Relaxed structures: Ga2AlN3

The amount of S in Ga2AlN3 was varied, by putting it in place of one N atom (site 3 of 4) in cells of 24 and 12 atoms. In each cell the atoms and the lattice relaxed.

S substituting for N (site 3 of 4) in Ga2AlN3 (R3), 8.33% S, relaxed in PBE (Quantum ESPRESSO):
24
Lattice="2.8134 -4.873 0 -2.8134 -4.873 0 -2.8134 1.6243 -10.647" pbc="T T T"
S -2.813 -4.873 -8.675
N 0 -3.249 -8.738
N -2.813 -1.624 -8.671
Ga -1.74 -6.751 -7.854
Ga -1.724 -3.004 -7.854
Ga -2.164 0.009 -7.854
N -1.831 -6.581 -5.887
N -1.826 -3.168 -5.887
N -1.97 0.003 -5.887
Ga -2.813 -4.873 -5.337
Al 0 -6.497 -5.245
Al 0 -3.249 -5.249
N -2.813 -4.873 -3.352
N 0 -6.497 -3.325
N 0 -3.249 -3.342
Ga -1.898 -6.491 -2.702
Ga 0.954 -4.856 -2.702
Ga -1.87 -3.271 -2.702
N -1.873 -6.45 -0.692
N 0.978 -4.899 -0.692
N -1.918 -3.27 -0.692
Al 0 -6.497 -0.352
Al -2.813 -4.873 -0.063
Ga 0 -3.249 -0.052

S substituting for N (site 3 of 4) in Ga2AlN3 (R3), 16.7% S, relaxed in PBE (Quantum ESPRESSO) (doubtful):
12
Lattice="2.8697 -4.9705 0 -2.8697 -4.9705 0 0 3.3136 -5.462" pbc="T T T"
N 0 -6.627 -3.491
N 0 0 -3.455
S 0 -3.314 -3.37
Ga 1.122 -5.242 -2.636
Ga -2.232 -3.321 -2.636
Ga 1.109 -1.377 -2.636
N 1.033 -5.083 -0.66
N -2.048 -3.323 -0.66
N 1.016 -1.535 -0.66
Al 0 -6.627 -0.217
Ga 0 -3.314 -0.059
Al 0 0 -0.004
